Cs2NaLiTeSe (I212121)

This crystal was modelled from Cs2NaLiTe2 (P-4m2) by replacing 50% of the Te by Se in an ordered pattern.

Method
We optimised the atoms and lattice with plane-wave r2SCAN in our DFT code, keeping the symmetry. We then ran the hybrid HSE06 (VASP) on the result. For comparison we relaxed it with PBEsol (our DFT code).

Computing times, on virtual CPUs of a shared AMD EPYC server
Method | k-points | One run
r2SCAN (our DFT code) | 4×4×4 | 1.8 min on 1 CPU
PBEsol (our DFT code) | 4×4×4 | 81 s on 1 CPU
r2SCAN+D3(BJ) (our DFT code) | 4×4×4 | 55 s on 1 CPU
HSE06 (VASP) | 2×2×2 | not given
DD-PBE0+SOC (our DFT code) | 2×2×2 | 2.1 min on 4 CPUs
One run is the wall time to compute the 12-atom cell from scratch, at fixed geometry with those k-points, plus any analysis of its bands, orbitals and charges, which differs between methods. One run of DD-PBE0+SOC (our DFT code) leaves out the run for its permittivity.

Spin-orbit coupling is left out of the properties listed below, though the crystal holds Te.

Structure
The crystal is orthorhombic (I212121). Its primitive cell in fractional coordinates:
a, b, c = 7.187, 7.144, 9.653 Å; α, β, γ = 111.72°, 111.85°, 90°
Li 0.9801 0.5 0
Li 0.5199 0 0
Na 0.985 0 0
Na 0.515 0.5 0
Se 0.6612 0.1612 0.8225
Se 0.8388 0.8388 0.1775
Te 0.1556 0.6556 0.8112
Te 0.3444 0.3444 0.1888
Cs 0.4226 0.9226 0.3452
Cs 0.9197 0.4197 0.3393
Cs 0.0774 0.0774 0.6548
Cs 0.5803 0.5803 0.6607

Properties
Property | r2SCAN | HSE06 | PBEsol
Band gap (eV) | 2.72 | 2.97 | 2.18
Formation energy (eV/atom) | −1.275 | n/a | −1.079
Volume per atom (Å³) | 35.16 | n/a | 33.72
Mean static permittivity | 10.4 | n/a | 10.9
Bulk modulus (GPa) | n/a | n/a | 18

In r2SCAN the gap is indirect; the valence edge is mainly Te p and Se p. TM in the program VASP has no result, as its relaxation didn't settle in 14 steps.

Stability
At 0 K, r2SCAN finds no imaginary vibration at the zone centre. Its r2SCAN energy of mixing from Cs2NaLiTe2 and Cs2NaLiSe2 in the P-4m2 structure is +11 meV/atom.